Crystal record: ZrW3S5Te3 (P3m1)

ZrW3S5Te3 was modelled from ZrMo3S5Te3 (P3m1; itself made from MoS2 by substitution) by replacing Mo by W.

Structure relaxed by r2SCAN+D3(BJ) in the program VASP. Also run on that structure: the hybrid HSE06+D3(BJ) (VASP).

Computing times, on virtual CPUs of a shared Intel Xeon server
Method | k-points | One run
r2SCAN+D3(BJ) (VASP) | 12×12×1 | 4.8 min on 4 CPUs
SCAN+rVV10 (VASP) | 12×12×1 | 8.3 min on 2 CPUs
HSE06+D3(BJ) (VASP) | 12×12×1 | 47 min on 16 CPUs
One run is the wall time to compute the 12-atom cell from scratch, at fixed geometry with those k-points, plus any analysis of its bands, orbitals and charges, which differs between methods. HSE06+D3(BJ) (VASP) takes its exact exchange from every second k-point along each axis.

The formation energy's elemental references include the S8 molecule. HSE06+D3(BJ) tends to make a metal's bands too wide and its moments too large, so a GGA is often nearer to measurement. The density of states is a broadened average over interpolated bands, and can be 20% or more from the value at the Fermi level itself.

Method | Formation energy (eV/atom) | Volume per atom (Å³) | Density of states within 0.4 eV of E_F (states/eV per atom)
r2SCAN+D3(BJ) | −0.718 | 21.21 | 0.28
HSE06+D3(BJ) | n/a | n/a | 0.23

It has no band gap in r2SCAN+D3(BJ), and the states at the Fermi level are mainly Zr d and Te p. It has none in HSE06+D3(BJ) either.

The crystal is trigonal (P3m1). Its primitive cell in POSCAR format:
ZrW3S5Te3
1.0
3.3462 0 0
-1.6731 2.8979 0
0 0 26.2436
S Zr W Te
5 1 3 3
Direct
0.6667 0.3333 0.3079
0.3333 0.6667 0.1929
0.3333 0.6667 0.0782
0.6667 0.3333 0.807
0.3333 0.6667 0.5584
0.3333 0.6667 0.8668
0.6667 0.3333 0.1355
0.3333 0.6667 0.3637
0.6667 0.3333 0.6145
0.6667 0.3333 0.4362
0.3333 0.6667 0.6869
0.6667 0.3333 0.952